Relaxed structures: PtNi3Ge2Si2

The amount of Al in strained PtNi3Ge2Si2 was varied, by putting it in place of one Si atom (10-fold site) in cells of 32 and 16 atoms. In each cell the atoms and the lattice normal to the strained plane relaxed.

PtNi3Ge2Si2 (P4mm), under -1% of biaxial strain in the (001) plane, relaxed in PBE (VASP):
{"group": "P4mm", "cell": {"a": 3.276, "c": 9.869}, "sites": [["Ge", "1a", 0, 0, 0.5878], ["Ge", "1b", 0.5, 0.5, 0.423], ["Ni", "1a", 0, 0, 0.33], ["Ni", "1a", 0, 0, 0.8361], ["Ni", "1b", 0.5, 0.5, 0.6798], ["Pt", "1b", 0.5, 0.5, 0.1611], ["Si", "1a", 0, 0, 0.0711], ["Si", "1b", 0.5, 0.5, 0.9111]]}

Al substituting for Si (10-fold site) in PtNi3Ge2Si2 (P4mm), under -1% of biaxial strain in the (001) plane, 12.5% Al, relaxed in PBE (VASP):
{"group": "I4mm", "cell": {"a": 6.552, "c": 19.801}, "sites": [["Al", "2a", 0, 0, 0.0356], ["Ge", "2a", 0, 0, 0.294], ["Ge", "2a", 0, 0, 0.7932], ["Ge", "4b", 0, 0.5, 0.294], ["Ge", "8c", 0.2489, 0.2489, 0.2115], ["Ni", "2a", 0, 0, 0.1665], ["Ni", "2a", 0, 0, 0.4173], ["Ni", "2a", 0, 0, 0.669], ["Ni", "2a", 0, 0, 0.9144], ["Ni", "4b", 0, 0.5, 0.1654], ["Ni", "4b", 0, 0.5, 0.4177], ["Ni", "8c", 0.2493, 0.2493, 0.3398], ["Pt", "8c", 0.2433, 0.2433, 0.5812], ["Si", "2a", 0, 0, 0.5324], ["Si", "4b", 0, 0.5, 0.0358], ["Si", "8c", 0.2468, 0.2468, 0.9554]]}

Al substituting for Si (10-fold site) in PtNi3Ge2Si2 (P4mm), under -1% of biaxial strain in the (001) plane, 25% Al, relaxed in PBE (VASP):
16
Lattice="3.2762 -3.2762 0 3.2762 3.2762 0 -3.2762 0 9.9147" pbc="T T T"
Al 0 0 0.658
Si 3.276 0 0.716
Pt 1.638 -1.638 1.628
Pt 1.638 1.638 1.628
Ni 3.276 0 3.288
Ni 0 0 3.354
Ge 1.638 -1.638 4.195
Ge 1.638 1.638 4.195
Ge 0 0 5.832
Ge 3.276 0 5.814
Ni 1.638 -1.638 6.734
Ni 1.638 1.638 6.734
Ni 3.276 0 8.207
Ni 0 0 8.271
Si 1.638 -1.638 9.032
Si 1.638 1.638 9.032
